ZrWSSe3 (P3m1)

ZrWSSe3 was modelled from Mo2SSe3 (P3m1; itself made from MoSe2 by substitution) by rearranging the S and Se atoms into a pattern of space group P-3m1, then replacing Mo by Zr, then making a 4 + 4 superlattice of Zr and W (0001) planes.

How was it computed?
The DFT code relaxed the cell in rVV10, with the DFT code's soft PAW datasets, plane waves to 420 eV, Gaussian smearing of 0.1 eV.

Computing times, on virtual CPUs of a shared Intel Xeon (Granite Rapids) server
Method | k-points | One run
rVV10 | 10×10×1 | 4.3 min on 2 CPUs
One run is the wall time to compute the 24-atom cell from scratch, at fixed geometry with those k-points, plus any analysis of its bands, orbitals and charges, which differs between methods.

The density of states is a broadened average over interpolated bands, and can be 20% or more from the value at the Fermi level itself. The formation energy's elemental references include the S8 molecule. The geometry comes from the rVV10 functional, which tends to make lattice constants too large, by up to about 3%.

Where are the atoms?
The crystal is trigonal (P3m1). Its primitive cell in POSCAR format:
ZrWSSe3
1.0
3.5011 0 0
-1.7506 3.0321 0
0 0 51.6702
S Se W Zr
4 12 4 4
Direct
0 0 0.3486
0 0 0.8392
0.3333 0.6667 0.1565
0.3333 0.6667 0.6561
0 0 0.0969
0 0 0.5962
0.3333 0.6667 0.4714
0.3333 0.6667 0.9673
0.3333 0.6667 0.2218
0.3333 0.6667 0.7169
0.3333 0.6667 0.4078
0.3333 0.6667 0.8988
0 0 0.2833
0 0 0.7784
0 0 0.0284
0 0 0.5326
0 0 0.4396
0 0 0.6847
0.3333 0.6667 0.8106
0.3333 0.6667 0.5644
0 0 0.9331
0 0 0.1868
0.3333 0.6667 0.3181
0.3333 0.6667 0.0627

What does the calculation predict?
Method | Formation energy (eV/atom) | Volume per atom (Å³) | Density of states within 0.4 eV of E_F (states/eV per atom)
rVV10 | −0.827 | 22.85 | 0.22

It has no band gap in rVV10, and the states at the Fermi level are mainly Zr d and Se p. The tight-binding model GFN1-xTB has no result, as it failed a test of convergence.